Trigonal ScGaAl2Se6 from first principles

This crystal was derived from ScGaAl2O6 (R3; itself made from Al2O3 by substitution) by replacing O by Se.

r2SCAN: meta-GGA DFT (VASP), gave the structure
HSE06: hybrid DFT (VASP), at the r2SCAN geometry
PBEsol: plane-wave DFT (VASP), relaxed for itself
MACE-MPA-0: machine-learned potential, relaxed for itself

Computing times, on virtual CPUs of a shared Intel Xeon server
Method | k-points | One run
r2SCAN (VASP) | 5×5×5 | not given
PBEsol (VASP) | 5×5×5 | not given
rSCAN (GPAW) | 5×5×5 | 24 min on 4 CPUs
HSE06 (VASP) | 3×3×3 | not given
MACE-MPA-0 | n/a | under 1 s on 1 CPU
One run is the wall time to compute the 10-atom cell from scratch, at fixed geometry with those k-points, plus any analysis of its bands, orbitals and charges, which differs between methods.

{"space_group": "R3 (No. 146, hexagonal axes)", "abc_angstrom": [6.536, 6.536, 17.643], "angles": [90, 90, 120], "sites": [["Se", "9b", 0.6496, 0.0234, 0.0825], ["Se", "9b", 0.3169, 0.0099, 0.2522], ["Al", "3a", 0, 0, 0.8471], ["Al", "3a", 0, 0, 0.348], ["Sc", "3a", 0, 0, 0.1508], ["Ga", "3a", 0, 0, 0.65]]}

Sc has 6 Se at 2.66 to 2.71 Å; Al has 6 Se at 2.51 to 2.65 Å; Ga has 6 Se at 2.56 to 2.64 Å.

Property | r2SCAN | HSE06 | PBEsol | MACE-MPA-0
Band gap (eV) | 1.13 | 1.58 | 0.73 | n/a
Formation energy (eV/atom) | −1.031 | n/a | −0.892 | −0.868
Volume per atom (Å³) | 21.76 | n/a | 21.46 | 22.04
Bulk modulus (GPa) | n/a | n/a | n/a | 65
Harmonic-mean electron mass (m_e) | 0.415 | n/a | 0.365 | n/a
Harmonic-mean hole mass (m_e) | 0.86 | n/a | 0.78 | n/a

In r2SCAN the gap is indirect; the valence edge is mainly Se p.

At 0 K, MACE-MPA-0 finds no imaginary vibration in a supercell of 80 atoms.